Relaxed structures: HfW

Biaxial strain was applied to HfW in the (110) plane. Positive strain is tensile. The atoms and the rest of the lattice relaxed, so that the only stress is the imposed one.

HfW (Pm-3m), relaxed in PBEsol (VASP):
{"group": "Pm-3m", "cell": {"a": 3.294}, "sites": [["Hf", "1a", 0, 0, 0], ["W", "1b", 0.5, 0.5, 0.5]]}

HfW (Pm-3m), relaxed in LDA (GPAW):
{"group": "Pm-3m", "cell": {"a": 3.267}, "sites": [["Hf", "1a", 0, 0, 0], ["W", "1b", 0.5, 0.5, 0.5]]}

HfW (Pm-3m), +0.8% biaxial strain in the (110) plane, relaxed in PBEsol (VASP):
{"group": "Cmmm", "cell": {"a": 4.621, "b": 4.696, "c": 3.321}, "sites": [["Hf", "2a", 0, 0, 0], ["W", "2c", 0, 0.5, 0.5]]}

HfW (Pm-3m), +1.6% biaxial strain in the (110) plane, relaxed in PBEsol (VASP):
{"group": "Cmmm", "cell": {"a": 4.578, "b": 4.733, "c": 3.347}, "sites": [["Hf", "2a", 0, 0, 0], ["W", "2c", 0, 0.5, 0.5]]}

HfW (Pm-3m), +2.4% biaxial strain in the (110) plane, relaxed in PBEsol (VASP):
{"group": "Cmmm", "cell": {"a": 4.529, "b": 4.771, "c": 3.373}, "sites": [["Hf", "2a", 0, 0, 0], ["W", "2c", 0, 0.5, 0.5]]}

HfW (Pm-3m), +2.4% biaxial strain in the (110) plane, relaxed in LDA (GPAW):
{"group": "Cmmm", "cell": {"a": 4.487, "b": 4.732, "c": 3.346}, "sites": [["Hf", "2a", 0, 0, 0], ["W", "2c", 0, 0.5, 0.5]]}

HfW (Pm-3m), +2.4% biaxial strain in the (110) plane, relaxed in r2SCAN (VASP):
{"group": "Cmmm", "cell": {"a": 4.567, "b": 4.807, "c": 3.399}, "sites": [["Hf", "2a", 0, 0, 0], ["W", "2c", 0, 0.5, 0.5]]}

HfW (Pm-3m), +2.4% biaxial strain in the (110) plane, other dimensions held, relaxed in PBEsol (VASP):
{"group": "Cmmm", "cell": {"a": 4.659, "b": 4.771, "c": 3.373}, "sites": [["Hf", "2a", 0, 0, 0], ["W", "2c", 0, 0.5, 0.5]]}
